Relaxed structures: Cd2Zn3S5

Biaxial strain was applied to Cd2Zn3S5 in the (11-20) plane. Positive strain is tensile. Indices refer to the conventional cell of the ordered crystal (R3m). The atoms and the rest of the lattice relaxed, so that the only stress is the imposed one.

Cd2Zn3S5 (R3m), relaxed in PBEsol (VASP):
{"group": "R3m", "cell": {"a": 3.904, "c": 48.549}, "sites": [["Cd", "3a", 0, 0, 0.0021], ["Cd", "3a", 0, 0, 0.8667], ["S", "3a", 0, 0, 0.0538], ["S", "3a", 0, 0, 0.3142], ["S", "3a", 0, 0, 0.5121], ["S", "3a", 0, 0, 0.7831], ["S", "3a", 0, 0, 0.9184], ["Zn", "3a", 0, 0, 0.2665], ["Zn", "3a", 0, 0, 0.4645], ["Zn", "3a", 0, 0, 0.7353]]}

Cd2Zn3S5 (R3m), relaxed in WC (SIESTA):
{"group": "R3m", "cell": {"a": 3.898, "c": 48.341}, "sites": [["Cd", "3a", 0, 0, 0.0021], ["Cd", "3a", 0, 0, 0.8667], ["S", "3a", 0, 0, 0.0539], ["S", "3a", 0, 0, 0.3143], ["S", "3a", 0, 0, 0.5122], ["S", "3a", 0, 0, 0.7831], ["S", "3a", 0, 0, 0.9185], ["Zn", "3a", 0, 0, 0.2664], ["Zn", "3a", 0, 0, 0.4643], ["Zn", "3a", 0, 0, 0.7351]]}

Cd2Zn3S5 (R3m), -1% biaxial strain in the (11-20) plane, relaxed in PBEsol (VASP):
{"group": "Cm", "cell": {"a": 6.695, "b": 3.944, "c": 16.172, "beta": 97.93}, "sites": [["Cd", "2a", 0.1359, 0, 0.4002], ["Cd", "2a", 0.4959, 0.5, 0.994], ["S", "2a", 0.0826, 0, 0.2443], ["S", "2a", 0.1799, 0.5, 0.0571], ["S", "2a", 0.2173, 0, 0.6504], ["S", "2a", 0.4429, 0.5, 0.8382], ["S", "2a", 0.4939, 0, 0.4633], ["Zn", "2a", 0.0384, 0.5, 0.6071], ["Zn", "2a", 0.2325, 0.5, 0.2008], ["Zn", "2a", 0.264, 0, 0.7946]]}

Cd2Zn3S5 (R3m), -1% biaxial strain in the (11-20) plane, relaxed in WC (SIESTA):
{"group": "Cm", "cell": {"a": 6.684, "b": 3.942, "c": 16.108, "beta": 97.95}, "sites": [["Cd", "2a", 0.1373, 0, 0.4003], ["Cd", "2a", 0.4943, 0.5, 0.994], ["S", "2a", 0.0825, 0, 0.2441], ["S", "2a", 0.1781, 0.5, 0.0568], ["S", "2a", 0.2176, 0, 0.6502], ["S", "2a", 0.4425, 0.5, 0.8378], ["S", "2a", 0.4954, 0, 0.4631], ["Zn", "2a", 0.0393, 0.5, 0.6075], ["Zn", "2a", 0.2323, 0.5, 0.2012], ["Zn", "2a", 0.2642, 0, 0.7949]]}

Cd2Zn3S5 (R3m), -2% biaxial strain in the (11-20) plane, relaxed in PBEsol (VASP):
{"group": "Cm", "cell": {"a": 6.627, "b": 3.988, "c": 16.009, "beta": 97.93}, "sites": [["Cd", "2a", 0.1407, 0, 0.4006], ["Cd", "2a", 0.4914, 0.5, 0.9944], ["S", "2a", 0.0025, 0.5, 0.4629], ["S", "2a", 0.0825, 0, 0.2438], ["S", "2a", 0.1711, 0.5, 0.0567], ["S", "2a", 0.219, 0, 0.65], ["S", "2a", 0.4396, 0.5, 0.8376], ["Zn", "2a", 0.043, 0.5, 0.6075], ["Zn", "2a", 0.23, 0.5, 0.2014], ["Zn", "2a", 0.2636, 0, 0.795]]}

Cd2Zn3S5 (R3m), -2% biaxial strain in the (11-20) plane, relaxed in WC (SIESTA):
{"group": "Cm", "cell": {"a": 6.617, "b": 3.987, "c": 15.945, "beta": 97.95}, "sites": [["Cd", "2a", 0.1432, 0, 0.4007], ["Cd", "2a", 0.4888, 0.5, 0.9943], ["S", "2a", 0.0051, 0.5, 0.4628], ["S", "2a", 0.0814, 0, 0.2436], ["S", "2a", 0.1682, 0.5, 0.0564], ["S", "2a", 0.2197, 0, 0.6497], ["S", "2a", 0.4393, 0.5, 0.8372], ["Zn", "2a", 0.0446, 0.5, 0.6082], ["Zn", "2a", 0.2286, 0.5, 0.2018], ["Zn", "2a", 0.2643, 0, 0.7953]]}

Cd2Zn3S5 (R3m), -3% biaxial strain in the (11-20) plane, relaxed in PBEsol (VASP):
{"group": "Cm", "cell": {"a": 6.56, "b": 4.033, "c": 15.846, "beta": 97.93}, "sites": [["Cd", "2a", 0.146, 0, 0.401], ["Cd", "2a", 0.4854, 0.5, 0.9949], ["S", "2a", 0.0118, 0.5, 0.4624], ["S", "2a", 0.0828, 0, 0.2433], ["S", "2a", 0.1607, 0.5, 0.0564], ["S", "2a", 0.2207, 0, 0.6495], ["S", "2a", 0.4365, 0.5, 0.8371], ["Zn", "2a", 0.0477, 0.5, 0.608], ["Zn", "2a", 0.2281, 0.5, 0.2018], ["Zn", "2a", 0.2637, 0, 0.7955]]}

Cd2Zn3S5 (R3m), -3% biaxial strain in the (11-20) plane, relaxed in WC (SIESTA):
{"group": "Cm", "cell": {"a": 6.549, "b": 4.038, "c": 15.783, "beta": 97.95}, "sites": [["Cd", "2a", 0.1497, 0, 0.4012], ["Cd", "2a", 0.483, 0.5, 0.9949], ["S", "2a", 0.0159, 0.5, 0.4623], ["S", "2a", 0.0828, 0, 0.243], ["S", "2a", 0.1574, 0.5, 0.056], ["S", "2a", 0.2203, 0, 0.6492], ["S", "2a", 0.4349, 0.5, 0.8366], ["Zn", "2a", 0.0485, 0.5, 0.6087], ["Zn", "2a", 0.2274, 0.5, 0.2023], ["Zn", "2a", 0.2635, 0, 0.796]]}

Cd2Zn3S5 (R3m), -3% biaxial strain in the (11-20) plane, other dimensions held, relaxed in PBEsol (VASP):
{"group": "Cm", "cell": {"a": 6.56, "b": 3.904, "c": 15.846, "beta": 97.93}, "sites": [["Cd", "2a", 0.1391, 0, 0.3998], ["Cd", "2a", 0.4918, 0.5, 0.9934], ["S", "2a", 0.0827, 0, 0.2437], ["S", "2a", 0.174, 0.5, 0.0573], ["S", "2a", 0.218, 0, 0.6501], ["S", "2a", 0.4411, 0.5, 0.8373], ["S", "2a", 0.4995, 0, 0.4636], ["Zn", "2a", 0.0412, 0.5, 0.608], ["Zn", "2a", 0.2314, 0.5, 0.2017], ["Zn", "2a", 0.2644, 0, 0.795]]}

Cd2Zn3S5 (R3m), -3% biaxial strain in the (11-20) plane, other dimensions held, relaxed in WC (SIESTA):
{"group": "Cm", "cell": {"a": 6.549, "b": 3.898, "c": 15.783, "beta": 97.95}, "sites": [["Cd", "2a", 0.1423, 0, 0.4], ["Cd", "2a", 0.49, 0.5, 0.9933], ["S", "2a", 0.0024, 0.5, 0.4635], ["S", "2a", 0.0825, 0, 0.2436], ["S", "2a", 0.1721, 0.5, 0.0569], ["S", "2a", 0.2177, 0, 0.6498], ["S", "2a", 0.4399, 0.5, 0.8368], ["Zn", "2a", 0.0416, 0.5, 0.6087], ["Zn", "2a", 0.2311, 0.5, 0.2021], ["Zn", "2a", 0.2638, 0, 0.7952]]}
